Monoclinic Ba2SrMgTe4 from first principles

This crystal was derived from BaSrTe2 (R-3m) by replacing 50% of the Sr by Ca in an ordered pattern, then replacing Ca by Mg.

Method
We optimised the atoms and lattice with plane-wave r2SCAN in VASP, keeping the symmetry. For comparison we relaxed it with the hybrid HSE06 (VASP) and PBEsol (VASP).

Computing times, on virtual CPUs of a shared Intel Xeon server
Method | k-points | One run
r2SCAN (VASP) | 3×6×3 | 6.9 min on 1 CPU
PBEsol (VASP) | 3×6×3 | 3.7 min on 1 CPU
HSE06 (VASP) | 2×3×2 | 1.9 min on 8 CPUs
One run is the wall time to compute the 8-atom cell from scratch, at fixed geometry with those k-points, plus any analysis of its bands, orbitals and charges, which differs between methods. Semilocal runs correct the energies, forces and stresses of HSE06 (VASP) for a coarse k-mesh, and a single run's time leaves them out.

Spin-orbit coupling is left out of the properties listed below, though the crystal holds Te. The HSE06 k-mesh is coarse, which can put its gap about 0.05 eV off.

Structure
Monoclinic, P2/m (No. 10), with a = 8.226 Å, b = 4.736 Å, c = 8.236 Å, β = 109.5°
Mg 1f (0, 1/2, 1/2)
Sr 1g (1/2, 0, 1/2)
Te 2m (0.225, 0, 0.717), 2n (0.245, 1/2, 0.273)
Ba 1a (0, 0, 0), 1e (1/2, 1/2, 0)

Ba has 6 Te at 3.42 to 3.56 Å; Sr has 6 Te at 3.30 to 3.31 Å; Mg has 6 Te at 3.17 Å.

Stability
At 0 K, PBEsol finds no imaginary vibration at the zone centre.

Properties
Property | Method and value
Band gap (eV) | r2SCAN gives 1.88, HSE06 gives 2.18, PBEsol gives 1.32
Formation energy (eV/atom) | r2SCAN gives −1.740, HSE06 gives −1.678, PBEsol gives −1.472
Volume per atom (Å³) | r2SCAN gives 37.81, HSE06 gives 37.44, PBEsol gives 36.23
Bulk modulus (GPa) | r2SCAN gives 35, PBEsol gives 36
Harmonic-mean hole mass (m_e) | r2SCAN gives 0.38, HSE06 gives 0.36, PBEsol gives 0.31
Shear modulus (GPa) | r2SCAN gives 18, PBEsol gives 19

In r2SCAN the gap is nearly direct; the valence edge is mainly Te p; the conduction edge is mainly Ba d and Sr d.